Relaxed structures: HfZr2SSe5

In HfZr2SSe5, one Se atom in 20 (site 3 of 5) was replaced by Cl, As or Br. All runs used one cell of 36 atoms, in which the atoms and the lattice relaxed.

HfZr2SSe5 (P3m1), relaxed in rev-vdW-DF2 (VASP):
{"group": "P3m1", "cell": {"a": 3.744, "c": 18.263}, "sites": [["Hf", "1a", 0, 0, 0.6694], ["S", "1c", "2/3", "1/3", 0.9178], ["Se", "1b", "1/3", "2/3", 0.0831], ["Se", "1b", "1/3", "2/3", 0.4201], ["Se", "1b", "1/3", "2/3", 0.7557], ["Se", "1c", "2/3", "1/3", 0.2446], ["Se", "1c", "2/3", "1/3", 0.5831], ["Zr", "1a", 0, 0, 0.3323], ["Zr", "1a", 0, 0, 0.9938]]}

Cl substituting for Se (site 3 of 5) in HfZr2SSe5 (P3m1), 1 in 20, relaxed in r2SCAN+D3(BJ) (VASP):
{"group": "P3m1", "cell": {"a": 7.483, "c": 18.376}, "sites": [["Cl", "1a", 0, 0, 0.41], ["Hf", "1b", "1/3", "2/3", 0.3311], ["Hf", "3d", 0.3424, 0.1712, 0.3293], ["S", "1a", 0, 0, 0.0818], ["S", "3d", 0.5, 0, 0.0819], ["Se", "1a", 0, 0, 0.754], ["Se", "1c", "2/3", "1/3", 0.2437], ["Se", "1c", "2/3", "1/3", 0.5813], ["Se", "1c", "2/3", "1/3", 0.9188], ["Se", "3d", 0.0006, 0.5003, 0.7538], ["Se", "3d", 0.1652, 0.3303, 0.2471], ["Se", "3d", 0.1664, 0.3328, 0.5809], ["Se", "3d", 0.1667, 0.3335, 0.9188], ["Se", "3d", 0.5011, 0.0023, 0.416], ["Zr", "1b", "1/3", "2/3", 0.0064], ["Zr", "1b", "1/3", "2/3", 0.6672], ["Zr", "3d", 0.3332, 0.1666, 0.0063], ["Zr", "3d", 0.3335, 0.1667, 0.6678]]}

Cl substituting for Se (site 3 of 5) in HfZr2SSe5 (P3m1), 1 in 20, relaxed in rev-vdW-DF2 (VASP):
{"group": "P3m1", "cell": {"a": 7.457, "c": 18.284}, "sites": [["Cl", "1a", 0, 0, 0.4114], ["Hf", "1b", "1/3", "2/3", 0.3311], ["Hf", "3d", 0.3421, 0.171, 0.3293], ["S", "1a", 0, 0, 0.083], ["S", "3d", 0.5, 0, 0.0831], ["Se", "1a", 0, 0, 0.7561], ["Se", "1c", "2/3", "1/3", 0.2417], ["Se", "1c", "2/3", "1/3", 0.5799], ["Se", "1c", "2/3", "1/3", 0.9169], ["Se", "3d", 0.0006, 0.5003, 0.7558], ["Se", "3d", 0.1652, 0.3305, 0.245], ["Se", "3d", 0.1664, 0.3328, 0.5795], ["Se", "3d", 0.1667, 0.3335, 0.9169], ["Se", "3d", 0.5011, 0.0023, 0.418], ["Zr", "1b", "1/3", "2/3", 0.0064], ["Zr", "1b", "1/3", "2/3", 0.6675], ["Zr", "3d", 0.3332, 0.1666, 0.0063], ["Zr", "3d", 0.3334, 0.1667, 0.6681]]}

As substituting for Se (site 3 of 5) in HfZr2SSe5 (P3m1), 1 in 20, spin-polarized, relaxed in r2SCAN+D3(BJ) (VASP):
{"group": "P3m1", "cell": {"a": 7.508, "c": 18.183}, "sites": [["As", "1a", 0, 0, 0.4177], ["Hf", "1b", "1/3", "2/3", 0.3316], ["Hf", "3d", 0.3292, 0.1646, 0.3322], ["S", "1a", 0, 0, 0.0816], ["S", "3d", 0.5002, 0.0003, 0.0819], ["Se", "1a", 0, 0, 0.7536], ["Se", "1c", "2/3", "1/3", 0.2474], ["Se", "1c", "2/3", "1/3", 0.58], ["Se", "1c", "2/3", "1/3", 0.9179], ["Se", "3d", 0.0015, 0.5008, 0.7529], ["Se", "3d", 0.0015, 0.5008, 0.4166], ["Se", "3d", 0.1656, 0.3312, 0.5791], ["Se", "3d", 0.1668, 0.3337, 0.9181], ["Se", "3d", 0.1673, 0.3346, 0.2458], ["Zr", "1b", "1/3", "2/3", 0.0066], ["Zr", "1b", "1/3", "2/3", 0.665], ["Zr", "3d", 0.3333, 0.1667, 0.0064], ["Zr", "3d", 0.3334, 0.1667, 0.6666]]}

As substituting for Se (site 3 of 5) in HfZr2SSe5 (P3m1), 1 in 20, spin-polarized, relaxed in rev-vdW-DF2 (VASP):
{"group": "P3m1", "cell": {"a": 7.481, "c": 18.089}, "sites": [["As", "1a", 0, 0, 0.4205], ["Hf", "1b", "1/3", "2/3", 0.3316], ["Hf", "3d", 0.3292, 0.1646, 0.3324], ["S", "1a", 0, 0, 0.0828], ["S", "3d", 0.5002, 0.0003, 0.083], ["Se", "1a", 0, 0, 0.7557], ["Se", "1c", "2/3", "1/3", 0.2456], ["Se", "1c", "2/3", "1/3", 0.5784], ["Se", "1c", "2/3", "1/3", 0.9158], ["Se", "3d", 0.0016, 0.5008, 0.4188], ["Se", "3d", 0.002, 0.501, 0.7548], ["Se", "3d", 0.1651, 0.3303, 0.5773], ["Se", "3d", 0.1668, 0.3337, 0.916], ["Se", "3d", 0.1673, 0.3346, 0.244], ["Zr", "1b", "1/3", "2/3", 0.0065], ["Zr", "1b", "1/3", "2/3", 0.6647], ["Zr", "3d", 0.3334, 0.1667, 0.0063], ["Zr", "3d", 0.3334, 0.1667, 0.6669]]}

Br substituting for Se (site 3 of 5) in HfZr2SSe5 (P3m1), 1 in 20, relaxed in r2SCAN+D3(BJ) (VASP):
{"group": "P3m1", "cell": {"a": 7.494, "c": 18.416}, "sites": [["Br", "1a", 0, 0, 0.4183], ["Hf", "1b", "1/3", "2/3", 0.3301], ["Hf", "3d", 0.3441, 0.1721, 0.3278], ["S", "1a", 0, 0, 0.0812], ["S", "3d", 0, 0.5, 0.0814], ["Se", "1a", 0, 0, 0.7541], ["Se", "1c", "2/3", "1/3", 0.242], ["Se", "1c", "2/3", "1/3", 0.582], ["Se", "1c", "2/3", "1/3", 0.9189], ["Se", "3d", 0.165, 0.3301, 0.2465], ["Se", "3d", 0.1667, 0.3334, 0.9189], ["Se", "3d", 0.1669, 0.3338, 0.582], ["Se", "3d", 0.5, 0.0001, 0.7542], ["Se", "3d", 0.5012, 0.0024, 0.4145], ["Zr", "1b", "1/3", "2/3", 0.0061], ["Zr", "1b", "1/3", "2/3", 0.6686], ["Zr", "3d", 0.3332, 0.1666, 0.006], ["Zr", "3d", 0.3335, 0.1667, 0.6683]]}

Br substituting for Se (site 3 of 5) in HfZr2SSe5 (P3m1), 1 in 20, relaxed in rev-vdW-DF2 (VASP):
{"group": "P3m1", "cell": {"a": 7.468, "c": 18.325}, "sites": [["Br", "1a", 0, 0, 0.4199], ["Hf", "1b", "1/3", "2/3", 0.3302], ["Hf", "3d", 0.3438, 0.1719, 0.3278], ["S", "1a", 0, 0, 0.0824], ["S", "3d", 0, 0.5, 0.0826], ["Se", "1a", 0, 0, 0.7561], ["Se", "1c", "2/3", "1/3", 0.24], ["Se", "1c", "2/3", "1/3", 0.5805], ["Se", "1c", "2/3", "1/3", 0.917], ["Se", "3d", 0.1652, 0.3303, 0.2444], ["Se", "3d", 0.1667, 0.3334, 0.917], ["Se", "3d", 0.1671, 0.3341, 0.5806], ["Se", "3d", 0.5001, 0.0002, 0.7562], ["Se", "3d", 0.5012, 0.0024, 0.4166], ["Zr", "1b", "1/3", "2/3", 0.0061], ["Zr", "1b", "1/3", "2/3", 0.669], ["Zr", "3d", 0.3332, 0.1666, 0.0061], ["Zr", "3d", 0.3335, 0.1667, 0.6685]]}
